Relaxed structures: InGa3N4

One point defect at a time was put into InGa3N4: Ga vacancy (site 1 of 3); In-on-Ga antisite (site 2 of 3). The perfect cell has 32 atoms. Its lattice was held, and the atoms relaxed.

InGa3N4 (R3m), relaxed in HSE06 (VASP):
{"group": "R3m", "cell": {"a": 3.265, "c": 32.186}, "sites": [["Ga", "3a", 0, 0, 0.0037], ["Ga", "3a", 0, 0, 0.4968], ["Ga", "3a", 0, 0, 0.7503], ["In", "3a", 0, 0, 0.2503], ["N", "3a", 0, 0, 0.0641], ["N", "3a", 0, 0, 0.3176], ["N", "3a", 0, 0, 0.5565], ["N", "3a", 0, 0, 0.8107]]}

A neutral Ga vacancy (site 1 of 3) in InGa3N4 (R3m), 32-atom cell, spin-polarized, relaxed in HSE06 (VASP):
{"group": "R3m", "cell": {"a": 6.531, "c": 32.186}, "sites": [["Ga", "3a", 0, 0, 0.0035], ["Ga", "3a", 0, 0, 0.7497], ["Ga", "9b", 0, 0.5, 0.0031], ["Ga", "9b", 0.0065, 0.5032, 0.7495], ["Ga", "9b", 0.1684, 0.3367, 0.8293], ["In", "3a", 0, 0, 0.2494], ["In", "9b", 0.1676, 0.3353, 0.5836], ["N", "3a", 0, 0, 0.1821], ["N", "3a", 0, 0, 0.4284], ["N", "3a", 0, 0, 0.6894], ["N", "3a", 0, 0, 0.9451], ["N", "9b", 0.0005, 0.5003, 0.9436], ["N", "9b", 0.1668, 0.3336, 0.0227], ["N", "9b", 0.167, 0.334, 0.7691], ["N", "9b", 0.1867, 0.3734, 0.518]]}

A neutral Ga vacancy (site 1 of 3) in InGa3N4 (R3m), 32-atom cell, spin-polarized, relaxed in PBEsol (VASP):
{"group": "R3m", "cell": {"a": 6.522, "c": 32.209}, "sites": [["Ga", "3a", 0, 0, 0.4959], ["Ga", "3a", 0, 0, 0.7501], ["Ga", "9b", 0.0024, 0.5012, 0.0043], ["Ga", "9b", 0.1668, 0.3336, 0.8299], ["Ga", "9b", 0.167, 0.334, 0.0831], ["In", "3a", 0, 0, 0.2512], ["In", "9b", 0.0011, 0.5005, 0.2507], ["N", "3a", 0, 0, 0.0704], ["N", "3a", 0, 0, 0.3181], ["N", "3a", 0, 0, 0.5548], ["N", "3a", 0, 0, 0.8106], ["N", "9b", 0.0001, 0.5, 0.8107], ["N", "9b", 0.0007, 0.5004, 0.0645], ["N", "9b", 0.037, 0.5185, 0.3157], ["N", "9b", 0.1668, 0.3337, 0.8895]]}

A neutral Ga vacancy (site 1 of 3) in InGa3N4 (R3m), 32-atom cell, spin-polarized, relaxed in r2SCAN (VASP):
{"group": "R3m", "cell": {"a": 6.534, "c": 32.301}, "sites": [["Ga", "3a", 0, 0, 0.4964], ["Ga", "3a", 0, 0, 0.7503], ["Ga", "9b", 0, 0.5, 0.4968], ["Ga", "9b", 0.0033, 0.5016, 0.0041], ["Ga", "9b", 0.1694, 0.3387, 0.0836], ["In", "3a", 0, 0, 0.2507], ["In", "9b", 0.0011, 0.5006, 0.2501], ["N", "3a", 0, 0, 0.0714], ["N", "3a", 0, 0, 0.318], ["N", "3a", 0, 0, 0.555], ["N", "3a", 0, 0, 0.8105], ["N", "9b", 0.0003, 0.5001, 0.8106], ["N", "9b", 0.0006, 0.5003, 0.0643], ["N", "9b", 0.0374, 0.5187, 0.3156], ["N", "9b", 0.1669, 0.3338, 0.8895]]}

A neutral In-on-Ga antisite (site 2 of 3) in InGa3N4 (R3m), 32-atom cell, relaxed in HSE06 (VASP):
{"group": "R3m", "cell": {"a": 6.531, "c": 32.186}, "sites": [["Ga", "3a", 0, 0, 0.2498], ["Ga", "3a", 0, 0, 0.9963], ["Ga", "9b", 0.0011, 0.5005, 0.5036], ["Ga", "9b", 0.1668, 0.3336, 0.3296], ["Ga", "9b", 0.1684, 0.3367, 0.5839], ["In", "3a", 0, 0, 0.5026], ["In", "3a", 0, 0, 0.7502], ["In", "9b", 0.0054, 0.5027, 0.7484], ["N", "3a", 0, 0, 0.1895], ["N", "3a", 0, 0, 0.4379], ["N", "3a", 0, 0, 0.6828], ["N", "3a", 0, 0, 0.9369], ["N", "9b", 0.0011, 0.5006, 0.6817], ["N", "9b", 0.1668, 0.3336, 0.2693], ["N", "9b", 0.1671, 0.3342, 0.7772], ["N", "9b", 0.1761, 0.3522, 0.5242]]}

A neutral In-on-Ga antisite (site 2 of 3) in InGa3N4 (R3m), 32-atom cell, relaxed in PBEsol (VASP):
{"group": "R3m", "cell": {"a": 6.522, "c": 32.209}, "sites": [["Ga", "3a", 0, 0, 0.0038], ["Ga", "3a", 0, 0, 0.7501], ["Ga", "9b", 0.0003, 0.5002, 0.0037], ["Ga", "9b", 0.0031, 0.5016, 0.7494], ["Ga", "9b", 0.167, 0.3341, 0.8296], ["In", "3a", 0, 0, 0.25], ["In", "3a", 0, 0, 0.4975], ["In", "9b", 0.1697, 0.3394, 0.5851], ["N", "3a", 0, 0, 0.0632], ["N", "3a", 0, 0, 0.3174], ["N", "3a", 0, 0, 0.5622], ["N", "3a", 0, 0, 0.8104], ["N", "9b", 0.0003, 0.5002, 0.064], ["N", "9b", 0.0008, 0.5004, 0.5559], ["N", "9b", 0.0193, 0.5096, 0.809], ["N", "9b", 0.1672, 0.3345, 0.6518]]}

A neutral In-on-Ga antisite (site 2 of 3) in InGa3N4 (R3m), 32-atom cell, relaxed in r2SCAN (VASP):
{"group": "R3m", "cell": {"a": 6.534, "c": 32.301}, "sites": [["Ga", "3a", 0, 0, 0.0039], ["Ga", "3a", 0, 0, 0.7501], ["Ga", "9b", 0.0003, 0.5002, 0.0038], ["Ga", "9b", 0.0032, 0.5016, 0.7494], ["Ga", "9b", 0.1671, 0.3343, 0.8296], ["In", "3a", 0, 0, 0.2498], ["In", "3a", 0, 0, 0.4975], ["In", "9b", 0.1696, 0.3393, 0.5851], ["N", "3a", 0, 0, 0.0632], ["N", "3a", 0, 0, 0.3173], ["N", "3a", 0, 0, 0.5622], ["N", "3a", 0, 0, 0.8104], ["N", "9b", 0.0003, 0.5002, 0.064], ["N", "9b", 0.0009, 0.5004, 0.5559], ["N", "9b", 0.0191, 0.5096, 0.809], ["N", "9b", 0.1672, 0.3345, 0.6518]]}
